Relaxed structures: Ti3Al3Si2C4

In Ti3Al3Si2C4, every Ti atom was replaced by Zr or Nb. Each began in the structure of Ti3Al3Si2C4, and the atoms and the lattice relaxed within its symmetry.

Ti3Al3Si2C4 (P-3m1), relaxed in AM05 (VASP):
{"group": "P-3m1", "cell": {"a": 3.037, "c": 17.611}, "sites": [["Al", "1a", 0, 0, 0], ["Al", "2d", "1/3", "2/3", 0.63], ["C", "2d", "1/3", "2/3", 0.071], ["C", "2d", "1/3", "2/3", 0.4276], ["Si", "2c", 0, 0, 0.2491], ["Ti", "1b", 0, 0, 0.5], ["Ti", "2d", "1/3", "2/3", 0.8685]]}

Ti3Al3Si2C4 (P-3m1), relaxed in mBEEF (VASP):
{"group": "P-3m1", "cell": {"a": 3.047, "c": 17.541}, "sites": [["Al", "1a", 0, 0, 0], ["Al", "2d", "1/3", "2/3", 0.6297], ["C", "2d", "1/3", "2/3", 0.0713], ["C", "2d", "1/3", "2/3", 0.4269], ["Si", "2c", 0, 0, 0.2498], ["Ti", "1b", 0, 0, 0.5], ["Ti", "2d", "1/3", "2/3", 0.8677]]}

Ti3Al3Si2C4 (P-3m1), relaxed in r2SCAN+SOC (our DFT code):
{"group": "P-3m1", "cell": {"a": 3.059, "c": 17.644}, "sites": [["Al", "1a", 0, 0, 0], ["Al", "2d", "1/3", "2/3", 0.6294], ["C", "2d", "1/3", "2/3", 0.0713], ["C", "2d", "1/3", "2/3", 0.4271], ["Si", "2c", 0, 0, 0.2496], ["Ti", "1b", 0, 0, 0.5], ["Ti", "2d", "1/3", "2/3", 0.8683]]}

Ti3Al3Si2C4 (P-3m1), relaxed in HSE06 (our DFT code):
{"group": "P-3m1", "cell": {"a": 3.047, "c": 17.629}, "sites": [["Al", "1a", 0, 0, 0], ["Al", "2d", "1/3", "2/3", 0.6287], ["C", "2d", "1/3", "2/3", 0.0715], ["C", "2d", "1/3", "2/3", 0.4277], ["Si", "2c", 0, 0, 0.2492], ["Ti", "1b", 0, 0, 0.5], ["Ti", "2d", "1/3", "2/3", 0.8688]]}

Zr3Al3Si2C4 (P-3m1), unstable to distortion according to a learned potential, relaxed in PBEsol (our DFT code):
{"group": "P-3m1", "cell": {"a": 3.21, "c": 18.077}, "sites": [["Al", "1a", 0, 0, 0], ["Al", "2d", "1/3", "2/3", 0.6305], ["C", "2d", "1/3", "2/3", 0.0675], ["C", "2d", "1/3", "2/3", 0.4226], ["Si", "2c", 0, 0, 0.2548], ["Zr", "1b", 0, 0, 0.5], ["Zr", "2d", "1/3", "2/3", 0.8668]]}

Zr3Al3Si2C4 (P-3m1), unstable to distortion according to a learned potential, relaxed in AM05 (VASP):
{"group": "P-3m1", "cell": {"a": 3.205, "c": 18.066}, "sites": [["Al", "1a", 0, 0, 0], ["Al", "2d", "1/3", "2/3", 0.6306], ["C", "2d", "1/3", "2/3", 0.0674], ["C", "2d", "1/3", "2/3", 0.4226], ["Si", "2c", 0, 0, 0.255], ["Zr", "1b", 0, 0, 0.5], ["Zr", "2d", "1/3", "2/3", 0.8668]]}

Zr3Al3Si2C4 (P-3m1), unstable to distortion according to a learned potential, relaxed in mBEEF (VASP):
{"group": "P-3m1", "cell": {"a": 3.216, "c": 18.043}, "sites": [["Al", "1a", 0, 0, 0], ["Al", "2d", "1/3", "2/3", 0.6307], ["C", "2d", "1/3", "2/3", 0.0677], ["C", "2d", "1/3", "2/3", 0.4222], ["Si", "2c", 0, 0, 0.2554], ["Zr", "1b", 0, 0, 0.5], ["Zr", "2d", "1/3", "2/3", 0.8666]]}

Zr3Al3Si2C4 (P-3m1), unstable to distortion according to a learned potential, relaxed in r2SCAN+SOC (our DFT code):
{"group": "P-3m1", "cell": {"a": 3.232, "c": 18.13}, "sites": [["Al", "1a", 0, 0, 0], ["Al", "2d", "1/3", "2/3", 0.6307], ["C", "2d", "1/3", "2/3", 0.0679], ["C", "2d", "1/3", "2/3", 0.4224], ["Si", "2c", 0, 0, 0.2553], ["Zr", "1b", 0, 0, 0.5], ["Zr", "2d", "1/3", "2/3", 0.8665]]}

Zr3Al3Si2C4 (P-3m1), unstable to distortion according to a learned potential, relaxed in HSE06 (our DFT code):
{"group": "P-3m1", "cell": {"a": 3.222, "c": 18.106}, "sites": [["Al", "1a", 0, 0, 0], ["Al", "2d", "1/3", "2/3", 0.6301], ["C", "2d", "1/3", "2/3", 0.0681], ["C", "2d", "1/3", "2/3", 0.4229], ["Si", "2c", 0, 0, 0.2549], ["Zr", "1b", 0, 0, 0.5], ["Zr", "2d", "1/3", "2/3", 0.867]]}

Nb3Al3Si2C4 (P-3m1), relaxed in PBEsol (our DFT code):
{"group": "P-3m1", "cell": {"a": 3.078, "c": 17.904}, "sites": [["Al", "1a", 0, 0, 0], ["Al", "2d", "1/3", "2/3", 0.6321], ["C", "2d", "1/3", "2/3", 0.0686], ["C", "2d", "1/3", "2/3", 0.4236], ["Nb", "1b", 0, 0, 0.5], ["Nb", "2d", "1/3", "2/3", 0.8638], ["Si", "2c", 0, 0, 0.2495]]}

Nb3Al3Si2C4 (P-3m1), relaxed in AM05 (VASP):
{"group": "P-3m1", "cell": {"a": 3.079, "c": 17.931}, "sites": [["Al", "1a", 0, 0, 0], ["Al", "2d", "1/3", "2/3", 0.6323], ["C", "2d", "1/3", "2/3", 0.0683], ["C", "2d", "1/3", "2/3", 0.423], ["Nb", "1b", 0, 0, 0.5], ["Nb", "2d", "1/3", "2/3", 0.8634], ["Si", "2c", 0, 0, 0.2497]]}

Nb3Al3Si2C4 (P-3m1), relaxed in mBEEF (VASP):
{"group": "P-3m1", "cell": {"a": 3.075, "c": 17.83}, "sites": [["Al", "1a", 0, 0, 0], ["Al", "2d", "1/3", "2/3", 0.6321], ["C", "2d", "1/3", "2/3", 0.0685], ["C", "2d", "1/3", "2/3", 0.4228], ["Nb", "1b", 0, 0, 0.5], ["Nb", "2d", "1/3", "2/3", 0.8633], ["Si", "2c", 0, 0, 0.2498]]}

Nb3Al3Si2C4 (P-3m1), relaxed in r2SCAN+SOC (our DFT code):
{"group": "P-3m1", "cell": {"a": 3.096, "c": 17.919}, "sites": [["Al", "1a", 0, 0, 0], ["Al", "2d", "1/3", "2/3", 0.6321], ["C", "2d", "1/3", "2/3", 0.0687], ["C", "2d", "1/3", "2/3", 0.4228], ["Nb", "1b", 0, 0, 0.5], ["Nb", "2d", "1/3", "2/3", 0.8633], ["Si", "2c", 0, 0, 0.2497]]}

Nb3Al3Si2C4 (P-3m1), relaxed in HSE06 (our DFT code):
{"group": "P-3m1", "cell": {"a": 3.081, "c": 17.909}, "sites": [["Al", "1a", 0, 0, 0], ["Al", "2d", "1/3", "2/3", 0.6315], ["C", "2d", "1/3", "2/3", 0.0689], ["C", "2d", "1/3", "2/3", 0.4234], ["Nb", "1b", 0, 0, 0.5], ["Nb", "2d", "1/3", "2/3", 0.8638], ["Si", "2c", 0, 0, 0.249]]}

Zr3Al3Si2C4 (P-3m1), held on the lattice of Ti3Al3Si2C4, relaxed in r2SCAN (our DFT code):
{"group": "P-3m1", "cell": {"a": 3.06, "c": 17.641}, "sites": [["Al", "1a", 0, 0, 0], ["Al", "2d", "1/3", "2/3", 0.6337], ["C", "2d", "1/3", "2/3", 0.0666], ["C", "2d", "1/3", "2/3", 0.4206], ["Si", "2c", 0, 0, 0.2563], ["Zr", "1b", 0, 0, 0.5], ["Zr", "2d", "1/3", "2/3", 0.8642]]}

Zr3Al3Si2C4 (P-3m1), held on the lattice of Ti3Al3Si2C4, relaxed in PBEsol (our DFT code):
{"group": "P-3m1", "cell": {"a": 3.041, "c": 17.612}, "sites": [["Al", "1a", 0, 0, 0], ["Al", "2d", "1/3", "2/3", 0.6339], ["C", "2d", "1/3", "2/3", 0.0661], ["C", "2d", "1/3", "2/3", 0.4207], ["Si", "2c", 0, 0, 0.2558], ["Zr", "1b", 0, 0, 0.5], ["Zr", "2d", "1/3", "2/3", 0.8644]]}

Zr3Al3Si2C4 (P-3m1), held on the lattice of Ti3Al3Si2C4, relaxed in AM05 (VASP):
{"group": "P-3m1", "cell": {"a": 3.037, "c": 17.611}, "sites": [["Al", "1a", 0, 0, 0], ["Al", "2d", "1/3", "2/3", 0.6341], ["C", "2d", "1/3", "2/3", 0.0661], ["C", "2d", "1/3", "2/3", 0.4208], ["Si", "2c", 0, 0, 0.2557], ["Zr", "1b", 0, 0, 0.5], ["Zr", "2d", "1/3", "2/3", 0.8644]]}

Zr3Al3Si2C4 (P-3m1), held on the lattice of Ti3Al3Si2C4, relaxed in mBEEF (VASP):
{"group": "P-3m1", "cell": {"a": 3.047, "c": 17.541}, "sites": [["Al", "1a", 0, 0, 0], ["Al", "2d", "1/3", "2/3", 0.6336], ["C", "2d", "1/3", "2/3", 0.0664], ["C", "2d", "1/3", "2/3", 0.4205], ["Si", "2c", 0, 0, 0.2565], ["Zr", "1b", 0, 0, 0.5], ["Zr", "2d", "1/3", "2/3", 0.8644]]}

Zr3Al3Si2C4 (P-3m1), held on the lattice of Ti3Al3Si2C4, relaxed in r2SCAN+SOC (our DFT code):
{"group": "P-3m1", "cell": {"a": 3.059, "c": 17.644}, "sites": [["Al", "1a", 0, 0, 0], ["Al", "2d", "1/3", "2/3", 0.6337], ["C", "2d", "1/3", "2/3", 0.0666], ["C", "2d", "1/3", "2/3", 0.4206], ["Si", "2c", 0, 0, 0.2563], ["Zr", "1b", 0, 0, 0.5], ["Zr", "2d", "1/3", "2/3", 0.8642]]}

Zr3Al3Si2C4 (P-3m1), held on the lattice of Ti3Al3Si2C4, relaxed in HSE06 (our DFT code):
{"group": "P-3m1", "cell": {"a": 3.047, "c": 17.628}, "sites": [["Al", "1a", 0, 0, 0], ["Al", "2d", "1/3", "2/3", 0.6327], ["C", "2d", "1/3", "2/3", 0.0666], ["C", "2d", "1/3", "2/3", 0.4211], ["Si", "2c", 0, 0, 0.2562], ["Zr", "1b", 0, 0, 0.5], ["Zr", "2d", "1/3", "2/3", 0.8649]]}
